Trigonal Sr2In3GaO8 from first principles

This crystal was built from SrIn2O4 (Fd-3m) by replacing 25% of the In by Ga in an ordered pattern.

Method
HSE06: hybrid DFT, gave the structure
r2SCAN: meta-GGA DFT, relaxed for itself
MACE-MPA-0: machine-learned potential, relaxed for itself
r2SCAN+D3(BJ)-ATM: meta-GGA DFT, relaxed for itself

Computing times, on virtual CPUs of a shared AMD EPYC server
Method | k-points | One run
HSE06 | 5×5×5 | 47 s on 4 CPUs
r2SCAN | 5×5×5 | 40 s on 1 CPU
r2SCAN+D3(BJ)-ATM | 5×5×5 | 20 s on 1 CPU
r2SCANh | 3×3×3 | 31 s on 2 CPUs
MACE-MPA-0 | n/a | under 1 s on 1 CPU
One run is the wall time to compute the 14-atom cell from scratch, at fixed geometry with those k-points, plus any analysis of its bands, orbitals and charges, which differs between methods. Semilocal runs correct the energies, forces and stresses of r2SCANh for a coarse k-mesh, and a single run's time leaves them out.

Properties
Property | Method and value
Band gap (eV) | HSE06 gives 3.28, r2SCAN gives 2.30, r2SCAN+D3(BJ)-ATM gives 2.34
Formation energy (eV/atom) | HSE06 gives −1.998, r2SCAN gives −2.187, MACE-MPA-0 gives −2.117, r2SCAN+D3(BJ)-ATM gives −2.221
Volume per atom (Å³) | HSE06 gives 14.38, r2SCAN gives 14.45, MACE-MPA-0 gives 15.06, r2SCAN+D3(BJ)-ATM gives 14.35
Mean static permittivity | r2SCAN+D3(BJ)-ATM gives 10.2
Bulk modulus (GPa) | HSE06 gives 134, r2SCAN gives 133, MACE-MPA-0 gives 112
Harmonic-mean electron mass (m_e) | r2SCAN gives 0.299, r2SCAN+D3(BJ)-ATM gives 0.300

Stability
At 0 K, PBEsol in a DFT program finds no imaginary vibration at the zone centre. Its HSE06 energy of mixing from SrIn2O4 and SrGa2O4 in the Fd-3m structure is +8 meV/atom.

Structure
The crystal is trigonal, R-3m (No. 166, hexagonal axes), with a = 6.654 Å, c = 15.750 Å. Its sites are O 6c (0, 0, 0.2322), 18h (0.1374, 0.2748, 0.0835); Sr 6c (0, 0, 0.3771); Ga 3a (0, 0, 0); In 9d (0, 1/2, 1/2). Sr has 4 O at 2.28 to 2.34 Å; In has 6 O at 2.18 to 2.21 Å; Ga has 6 O at 2.06 Å.